Trigonal La8P3NS3 from first principles

The starting structure is a calculated one from the Alexandria database (agm004696177).

How was it computed?
The geometry is from PBEsol (Quantum ESPRESSO, 40 Ry cutoff) under symmetry constraints. Values from the machine-learned potential PET-OMat-S and r2SCAN (VASP) follow a separate relaxation.

Computing times, on virtual CPUs of a shared AMD EPYC server
Method | k-points | One run
PBEsol (Quantum ESPRESSO) | 4×4×4 | 3.3 min on 8 CPUs
MS-PBEl (VASP) | 4×4×4 | not given
r2SCAN (VASP) | 4×4×4 | not given
PET-OMat-S | n/a | under 1 s on 1 CPU
One run is the wall time to compute the 15-atom cell from scratch, at fixed geometry with those k-points, plus any analysis of its bands, orbitals and charges, which differs between methods.

The formation energy's elemental references include orthorhombic P and the S8 molecule. The density of states is a broadened average over interpolated bands, and can be 20% or more from the value at the Fermi level itself. The k-mesh alone can make changes of about 3% in the density of states, so its trend here is hardly resolved.

What does the calculation predict?
Method | Formation energy (eV/atom) | Volume per atom (Å³) | Bulk modulus (GPa) | Density of states within 0.4 eV of E_F (states/eV per atom)
PBEsol | −1.698 | 26.40 | n/a | 0.60
PET-OMat-S | −1.695 | 27.25 | 69 | n/a
r2SCAN | −1.907 | 27.41 | n/a | 0.60

It has no band gap in PBEsol, and the states at the Fermi level are mainly La d.

What is known of its stability?
At 0 K, PET-OMat-S finds no imaginary vibration at the zone centre.

Where are the atoms?
The crystal is trigonal (R-3m). Its primitive cell in POSCAR format:
La8P3NS3
1.0
0 -6.6859 4.7744
-4.1347 -6.6859 -2.3872
4.1347 -6.6859 -2.3872
N P S La
1 3 3 8
Direct
0 0 0
0 0 0.5
0.5 0 0
0 0.5 0
0.5 0.5 0
0 0.5 0.5
0.5 0 0.5
0.2493 0.2493 0.2493
0.7507 0.7507 0.7507
0.2275 0.7741 0.2275
0.7725 0.2259 0.7725
0.2275 0.2275 0.7741
0.7725 0.7725 0.2259
0.7741 0.2275 0.2275
0.2259 0.7725 0.7725